Relaxed structures: TiSi7C8

The amount of N in TiSi7C8 was varied, by putting it in place of one C atom (site 4 of 8) in cells of 48 and 16 atoms. In each cell the atoms and the lattice relaxed.

TiSi7C8 (P3m1), relaxed in r2SCAN (VASP):
{"group": "P3m1", "cell": {"a": 3.1, "c": 20.487}, "sites": [["C", "1a", 0, 0, 0.0038], ["C", "1a", 0, 0, 0.2493], ["C", "1a", 0, 0, 0.4947], ["C", "1a", 0, 0, 0.7588], ["C", "1b", "1/3", "2/3", 0.1262], ["C", "1b", "1/3", "2/3", 0.6165], ["C", "1c", "2/3", "1/3", 0.3717], ["C", "1c", "2/3", "1/3", 0.8807], ["Si", "1a", 0, 0, 0.0962], ["Si", "1a", 0, 0, 0.3417], ["Si", "1a", 0, 0, 0.5876], ["Si", "1a", 0, 0, 0.8503], ["Si", "1b", "1/3", "2/3", 0.2189], ["Si", "1c", "2/3", "1/3", 0.4645], ["Si", "1c", "2/3", "1/3", 0.9733], ["Ti", "1b", "1/3", "2/3", 0.7177]]}

TiSi7C8 (P3m1), relaxed in PBEsol (Quantum ESPRESSO):
{"group": "P3m1", "cell": {"a": 3.098, "c": 20.464}, "sites": [["C", "1a", 0, 0, 0.0036], ["C", "1a", 0, 0, 0.2494], ["C", "1a", 0, 0, 0.495], ["C", "1a", 0, 0, 0.7583], ["C", "1b", "1/3", "2/3", 0.1262], ["C", "1b", "1/3", "2/3", 0.6169], ["C", "1c", "2/3", "1/3", 0.3719], ["C", "1c", "2/3", "1/3", 0.8804], ["Si", "1a", 0, 0, 0.0961], ["Si", "1a", 0, 0, 0.3419], ["Si", "1a", 0, 0, 0.588], ["Si", "1a", 0, 0, 0.8499], ["Si", "1b", "1/3", "2/3", 0.219], ["Si", "1c", "2/3", "1/3", 0.4648], ["Si", "1c", "2/3", "1/3", 0.9731], ["Ti", "1b", "1/3", "2/3", 0.7174]]}

N substituting for C (site 4 of 8) in TiSi7C8 (P3m1), 4.17% N, spin-polarized, relaxed in r2SCAN (VASP):
{"group": "P31m", "cell": {"a": 5.358, "c": 20.506}, "sites": [["C", "1a", 0, 0, 0.2488], ["C", "1a", 0, 0, 0.4937], ["C", "1a", 0, 0, 0.7599], ["C", "2b", "1/3", "2/3", 0.005], ["C", "2b", "1/3", "2/3", 0.2483], ["C", "2b", "1/3", "2/3", 0.4937], ["C", "2b", "1/3", "2/3", 0.7606], ["C", "3c", 0, 0.3319, 0.1254], ["C", "3c", 0, 0.3334, 0.6157], ["C", "3c", 0, 0.6665, 0.3708], ["C", "3c", 0, 0.669, 0.8825], ["N", "1a", 0, 0, 0.005], ["Si", "1a", 0, 0, 0.0974], ["Si", "1a", 0, 0, 0.3422], ["Si", "1a", 0, 0, 0.5877], ["Si", "1a", 0, 0, 0.8487], ["Si", "2b", "1/3", "2/3", 0.0967], ["Si", "2b", "1/3", "2/3", 0.342], ["Si", "2b", "1/3", "2/3", 0.5877], ["Si", "2b", "1/3", "2/3", 0.8494], ["Si", "3c", 0, 0.3326, 0.2192], ["Si", "3c", 0, 0.6633, 0.9721], ["Si", "3c", 0, 0.6666, 0.4646], ["Ti", "3c", 0, 0.3336, 0.7182]]}

N substituting for C (site 4 of 8) in TiSi7C8 (P3m1), 4.17% N, spin-polarized, relaxed in PBEsol (Quantum ESPRESSO):
{"group": "P31m", "cell": {"a": 5.354, "c": 20.472}, "sites": [["C", "1a", 0, 0, 0.249], ["C", "1a", 0, 0, 0.4942], ["C", "1a", 0, 0, 0.7589], ["C", "2b", "1/3", "2/3", 0.0047], ["C", "2b", "1/3", "2/3", 0.2485], ["C", "2b", "1/3", "2/3", 0.4942], ["C", "2b", "1/3", "2/3", 0.7597], ["C", "3c", 0, 0.3319, 0.1254], ["C", "3c", 0, 0.3334, 0.6163], ["C", "3c", 0, 0.6665, 0.3712], ["C", "3c", 0, 0.669, 0.882], ["N", "1a", 0, 0, 0.0047], ["Si", "1a", 0, 0, 0.0972], ["Si", "1a", 0, 0, 0.3423], ["Si", "1a", 0, 0, 0.5881], ["Si", "1a", 0, 0, 0.8483], ["Si", "2b", "1/3", "2/3", 0.0967], ["Si", "2b", "1/3", "2/3", 0.3421], ["Si", "2b", "1/3", "2/3", 0.5881], ["Si", "2b", "1/3", "2/3", 0.8493], ["Si", "3c", 0, 0.3326, 0.2192], ["Si", "3c", 0, 0.6637, 0.9721], ["Si", "3c", 0, 0.6666, 0.4649], ["Ti", "3c", 0, 0.3339, 0.7179]]}

N substituting for C (site 4 of 8) in TiSi7C8 (P3m1), 12.5% N, spin-polarized, relaxed in r2SCAN (VASP):
16
Lattice="3.0929 0 0 -1.5464 2.6785 0 0 0 20.3875" pbc="T T T"
N 0 0 0.108
Si 0 0 1.953
C 0 1.786 2.499
Si 0 1.786 4.435
C 0 0 5.031
Si 0 0 6.957
C 1.546 0.893 7.542
Si 1.546 0.893 9.468
C 0 0 10.062
Si 0 0 11.993
C 0 1.786 12.564
Ti 0 1.786 14.67
C 0 0 15.528
Si 0 0 17.341
C 1.546 0.893 18.042
Si 1.546 0.893 19.852

N substituting for C (site 4 of 8) in TiSi7C8 (P3m1), 12.5% N, spin-polarized, relaxed in PBEsol (Quantum ESPRESSO):
16
Lattice="3.0908 0 0 -1.5454 2.6767 0 0 0 20.3552" pbc="T T T"
N 0 0 0.103
Si 0 0 1.95
C 0 1.784 2.495
Si 0 1.784 4.428
C 0 0 5.026
Si 0 0 6.949
C 1.545 0.892 7.536
Si 1.545 0.892 9.459
C 0 0 10.054
Si 0 0 11.982
C 0 1.784 12.555
Ti 0 1.784 14.64
C 0 0 15.486
Si 0 0 17.307
C 1.545 0.892 18.004
Si 1.545 0.892 19.819
